Relaxed structures: BaCaGa4O8

Biaxial strain was applied to BaCaGa4O8 in the (001) plane. Positive strain is tensile. The atoms and the rest of the lattice relaxed, so that the only stress is the imposed one.

BaCaGa4O8 (Imm2), relaxed in PBEsol (VASP):
{"group": "Imm2", "cell": {"a": 8.194, "b": 9.158, "c": 5.161}, "sites": [["Ba", "2a", 0, 0, 0.0093], ["Ca", "2b", 0, 0.5, 0.4301], ["Ga", "8e", 0.2094, 0.3326, 0.9596], ["O", "4c", 0.1897, 0, 0.5768], ["O", "4d", 0, 0.3249, 0.0921], ["O", "8e", 0.205, 0.3367, 0.601]]}

BaCaGa4O8 (Imm2), -1% biaxial strain in the (001) plane, relaxed in PBEsol (VASP):
{"group": "Imm2", "cell": {"a": 8.112, "b": 9.066, "c": 5.201}, "sites": [["Ba", "2a", 0, 0, 0.0081], ["Ca", "2b", 0, 0.5, 0.4276], ["Ga", "8e", 0.2103, 0.332, 0.9579], ["O", "4c", 0.1885, 0, 0.5778], ["O", "4d", 0, 0.3226, 0.0929], ["O", "8e", 0.2035, 0.3375, 0.6027]]}

BaCaGa4O8 (Imm2), +1% biaxial strain in the (001) plane, relaxed in PBEsol (VASP):
{"group": "Imm2", "cell": {"a": 8.276, "b": 9.25, "c": 5.121}, "sites": [["Ba", "2a", 0, 0, 0.01], ["Ca", "2b", 0, 0.5, 0.4325], ["Ga", "8e", 0.2085, 0.3332, 0.9613], ["O", "4c", 0.191, 0, 0.5759], ["O", "4d", 0, 0.3274, 0.0912], ["O", "8e", 0.2066, 0.3359, 0.5994]]}

BaCaGa4O8 (Imm2), +2% biaxial strain in the (001) plane, relaxed in PBEsol (VASP):
{"group": "Imm2", "cell": {"a": 8.358, "b": 9.341, "c": 5.079}, "sites": [["Ba", "2a", 0, 0, 0.0108], ["Ca", "2b", 0, 0.5, 0.4348], ["Ga", "8e", 0.2077, 0.3338, 0.9631], ["O", "4c", 0.1922, 0, 0.575], ["O", "4d", 0, 0.3303, 0.0901], ["O", "8e", 0.2083, 0.335, 0.5978]]}

BaCaGa4O8 (Imm2), +2% biaxial strain in the (001) plane, other dimensions held, relaxed in PBEsol (VASP):
{"group": "Imm2", "cell": {"a": 8.358, "b": 9.341, "c": 5.161}, "sites": [["Ba", "2a", 0, 0, 0.0039], ["Ca", "2b", 0, 0.5, 0.4307], ["Ga", "8e", 0.2075, 0.3332, 0.9618], ["O", "4c", 0.1949, 0, 0.5766], ["O", "4d", 0, 0.3288, 0.0891], ["O", "8e", 0.208, 0.3343, 0.6016]]}
